Relaxed structures: Hf2ZrTiTe8

Sheets with different numbers of (100) layers were taken from layered Hf2ZrTiTe8, stacked as in the bulk. Indices refer to the conventional cell of the ordered crystal (C2/m). Each sheet stands free in vacuum, and its atoms and in-plane lattice relaxed.

Hf2ZrTiTe8 (C2/m), relaxed in rVV10:
{"group": "C2/m", "cell": {"a": 15.128, "b": 3.963, "c": 13.743, "beta": 117.19}, "sites": [["Hf", "4i", 0.0001, 0, 0.2475], ["Te", "4i", 0.1278, 0, 0.9856], ["Te", "4i", 0.1309, 0.5, 0.2271], ["Te", "4i", 0.1336, 0.5, 0.7362], ["Te", "4i", 0.1344, 0, 0.4819], ["Ti", "2b", 0, 0.5, 0], ["Zr", "2d", 0, 0.5, 0.5]]}

Hf2ZrTiTe8 (C2/m), relaxed in r2SCAN+rVV10:
{"group": "C2/m", "cell": {"a": 15.112, "b": 3.925, "c": 13.606, "beta": 116.87}, "sites": [["Hf", "4i", 0.0001, 0, 0.2474], ["Te", "4i", 0.1255, 0, 0.9845], ["Te", "4i", 0.1286, 0.5, 0.2258], ["Te", "4i", 0.1311, 0.5, 0.7352], ["Te", "4i", 0.1321, 0, 0.4804], ["Ti", "2b", 0, 0.5, 0], ["Zr", "2d", 0, 0.5, 0.5]]}

A sheet of Hf2ZrTiTe8 (C2/m), 1 layer, relaxed in r2SCAN+D3(BJ):
12
Lattice="13.6304 0 0 0 3.939 0 0 0 16.6163" pbc="T T F"
Te 5.633 0 6.537
Te 9.121 1.97 6.53
Te 12.575 0 6.616
Te 2.201 1.97 6.586
Hf 3.363 0 8.323
Hf 10.268 0 8.293
Ti 0 1.97 8.308
Zr 6.815 1.97 8.308
Te 1.056 0 10.001
Te 11.429 1.97 10.031
Te 7.997 0 10.079
Te 4.509 1.97 10.086

A sheet of Hf2ZrTiTe8 (C2/m), 1 layer, relaxed in rVV10:
12
Lattice="13.7442 0 0 0 3.9493 0 0 0 16.6163" pbc="T T F"
Te 5.68 0 6.5
Te 2.213 1.975 6.547
Te 9.191 1.975 6.494
Te 12.675 0 6.58
Hf 3.394 0 8.321
Hf 10.35 0 8.295
Ti 0 1.975 8.308
Zr 6.872 1.975 8.308
Te 1.07 0 10.036
Te 8.064 0 10.116
Te 4.553 1.975 10.123
Te 11.532 1.975 10.069

A sheet of Hf2ZrTiTe8 (C2/m), 1 layer, relaxed in r2SCAN+rVV10:
12
Lattice="13.617 0 0 0 3.9327 0 0 0 16.6163" pbc="T T F"
Te 5.627 0 6.536
Te 9.112 1.966 6.529
Te 12.562 0 6.615
Te 2.199 1.966 6.585
Hf 3.36 0 8.323
Hf 10.257 0 8.293
Ti 0 1.966 8.308
Zr 6.808 1.966 8.308
Te 1.055 0 10.001
Te 11.418 1.966 10.031
Te 7.99 0 10.08
Te 4.505 1.966 10.087

A sheet of Hf2ZrTiTe8 (C2/m), 2 layers, relaxed in r2SCAN+D3(BJ):
24
Lattice="13.6102 0 0 0 3.9315 0 0 0 23.3448" pbc="T T F"
Te 5.629 0 6.506
Te 9.126 1.966 6.516
Te 12.572 0 6.629
Te 2.19 1.966 6.578
Hf 3.37 0 8.302
Hf 10.258 0 8.292
Ti 0.008 1.966 8.338
Zr 6.812 1.966 8.283
Te 1.083 0 10.011
Te 11.41 1.966 10.034
Te 7.979 0 10.058
Te 4.518 1.966 10.059
Te 5.623 0 13.311
Te 12.516 0 13.286
Te 2.34 1.966 13.334
Te 9.055 1.966 13.287
Ti 3.415 0 15.007
Hf 0.053 1.966 15.042
Zr 10.221 0 15.062
Hf 6.775 1.966 15.053
Te 4.461 1.966 16.715
Te 1.233 0 16.767
Te 7.907 0 16.829
Te 11.404 1.966 16.839

A sheet of Hf2ZrTiTe8 (C2/m), 2 layers, relaxed in rVV10:
24
Lattice="13.7434 0 0 0 3.9524 0 0 0 23.3448" pbc="T T F"
Te 5.679 0 6.455
Te 2.197 1.976 6.53
Te 9.206 1.976 6.468
Te 12.688 0 6.588
Hf 3.402 0 8.285
Hf 10.35 0 8.28
Ti 0.001 1.976 8.334
Zr 6.874 1.976 8.268
Te 1.096 0 10.035
Te 8.048 0 10.079
Te 4.562 1.976 10.078
Te 11.518 1.976 10.06
Te 5.682 0 13.285
Te 12.638 0 13.267
Te 2.36 1.976 13.31
Te 9.152 1.976 13.266
Ti 3.455 0 15.011
Zr 10.326 0 15.077
Hf 0.055 1.976 15.06
Hf 6.85 1.976 15.065
Te 1.259 0 16.815
Te 4.513 1.976 16.757
Te 7.995 0 16.877
Te 11.521 1.976 16.89

A sheet of Hf2ZrTiTe8 (C2/m), 2 layers, relaxed in r2SCAN+rVV10:
24
Lattice="13.6098 0 0 0 3.9289 0 0 0 23.3448" pbc="T T F"
Te 5.629 0 6.5
Te 9.126 1.964 6.511
Te 12.571 0 6.624
Te 2.191 1.964 6.572
Hf 3.371 0 8.297
Hf 10.257 0 8.288
Ti 0.008 1.964 8.331
Zr 6.812 1.964 8.277
Te 1.084 0 10.007
Te 11.411 1.964 10.031
Te 7.978 0 10.055
Te 4.518 1.964 10.056
Te 5.622 0 13.313
Te 12.515 0 13.289
Te 2.339 1.964 13.338
Te 9.054 1.964 13.289
Ti 3.415 0 15.013
Hf 0.052 1.964 15.047
Zr 10.22 0 15.067
Hf 6.776 1.964 15.057
Te 4.462 1.964 16.721
Te 1.232 0 16.773
Te 7.906 0 16.834
Te 11.404 1.964 16.845
